Relaxed structures: MnW5

In MnW5, the spins of the Mn atoms were started parallel, alternating in sign from one plane of Mn to the next, or absent. Indices refer to the conventional cell of the ordered crystal (Cmmm). On the cubic axes of the simpler crystal in which Mn and W aren't told apart, (001) is of the type {100}, (010) is of the type {110} and (110) is of the type {210}. The atoms, the lattice and the sizes of the moments relaxed in each state.

MnW5 (Cmmm), spins ferromagnetic, relaxed in PBEsol (Quantum ESPRESSO):
{"group": "Cmmm", "cell": {"a": 4.389, "b": 13.083, "c": 3.128}, "sites": [["Mn", "2a", 0, 0, 0], ["W", "2c", 0, 0.5, 0.5], ["W", "4i", 0, 0.3352, 0], ["W", "4j", 0, 0.1632, 0.5]]}

MnW5 (Cmmm), spins alternating (001) planes, relaxed in PBEsol (Quantum ESPRESSO):
{"group": "Cmmm", "cell": {"a": 4.39, "b": 13.099, "c": 3.113}, "sites": [["Mn", "2a", 0, 0, 0], ["W", "2c", 0, 0.5, 0.5], ["W", "4i", 0, 0.3352, 0], ["W", "4j", 0, 0.163, 0.5]]}

MnW5 (Cmmm), spins alternating (010) planes, relaxed in PBEsol (Quantum ESPRESSO):
{"group": "Cmmm", "cell": {"a": 4.391, "b": 13.077, "c": 3.125}, "sites": [["Mn", "2a", 0, 0, 0], ["W", "2c", 0, 0.5, 0.5], ["W", "4i", 0, 0.3352, 0], ["W", "4j", 0, 0.1629, 0.5]]}

MnW5 (started in Cmmm), spins alternating (110) planes, relaxed in PBEsol (Quantum ESPRESSO):
{"group": "P2/m", "cell": {"a": 4.385, "b": 3.118, "c": 6.907, "beta": 108.41}, "sites": [["Mn", "1a", 0, 0, 0], ["W", "1e", 0.5, 0.5, 0], ["W", "2m", 0.3349, 0, 0.6703], ["W", "2n", 0.1633, 0.5, 0.3261]]}

MnW5 (Cmmm), no spin, relaxed in PBEsol (Quantum ESPRESSO):
{"group": "Cmmm", "cell": {"a": 4.386, "b": 13.101, "c": 3.109}, "sites": [["Mn", "2a", 0, 0, 0], ["W", "2c", 0, 0.5, 0.5], ["W", "4i", 0, 0.3352, 0], ["W", "4j", 0, 0.1632, 0.5]]}
